Crystal record: WMoRu4Rh2 (Amm2)

WMoRu4Rh2 was derived from WMoRu4Ag2 (Amm2; itself made from WRu3 by substitution) by replacing Ag by Rh.

r2SCAN: meta-GGA DFT (our DFT code), gave the structure
PBEsol: plane-wave DFT (our DFT code), relaxed for itself

Computing times, on virtual CPUs of a shared AMD EPYC server
Method | k-points | One run
r2SCAN (our DFT code) | 9×8×8 | 2.1 min on 1 CPU
PBEsol (our DFT code) | 9×8×8 | 88 s on 1 CPU
LAK (VASP) | 9×8×8 | not given
HSE06 (our DFT code) | 7×7×7 | 78 s on 6 CPUs
One run is the wall time to compute the 8-atom cell from scratch, at fixed geometry with those k-points, plus any analysis of its bands, orbitals and charges, which differs between methods.

The resistivity is only the part that phonons cause in a perfect, ordered crystal, by the Boltzmann equation with harmonic phonons and no thermal expansion. In tests, half of 74 compounds measured 1.1 to 2 times r2SCAN's value, or 1.2 to 2.1 times PBEsol's, in part from their defects. A quarter measured more, carbides often several times as much, and a few about a third less than was computed. Spin-orbit coupling is left out, and can matter with W: in tests with Ta, W, Re, Ir and Pt, leaving it out put the resistivity 4 to 36% low. The mean over directions is the inverse of the mean conductivity, and is near a polycrystal's value.

The crystal is orthorhombic (Amm2). Its primitive cell in JSON:
{"lattice_angstrom": [[4.3424, 0.0, 0.0], [0.0, 2.7371, 4.707], [0.0, -2.7371, 4.707]], "species": ["Mo", "Ru", "Ru", "Ru", "Ru", "Rh", "Rh", "W"], "fractional": [[0.0, 0.6631, 0.6631], [0.5, 0.8296, 0.3332], [0.5, 0.3332, 0.8296], [0.0, 0.1699, 0.6685], [0.0, 0.6685, 0.1699], [0.5, 0.8337, 0.8337], [0.0, 0.1656, 0.1656], [0.5, 0.3365, 0.3365]]}

Property | Method and value
Formation energy (eV/atom) | r2SCAN gives −0.173, PBEsol gives −0.179
Volume per atom (Å³) | r2SCAN gives 13.99, PBEsol gives 13.80
Resistivity from phonons at 300 K (mean over directions), in μΩ cm | r2SCAN gives 15.0, PBEsol gives 12.6
Bulk modulus (GPa) | PBEsol gives 328

It has no band gap in r2SCAN. It has none in HSE06 either.

At 0 K, r2SCAN finds no imaginary vibration in a supercell of 96 atoms.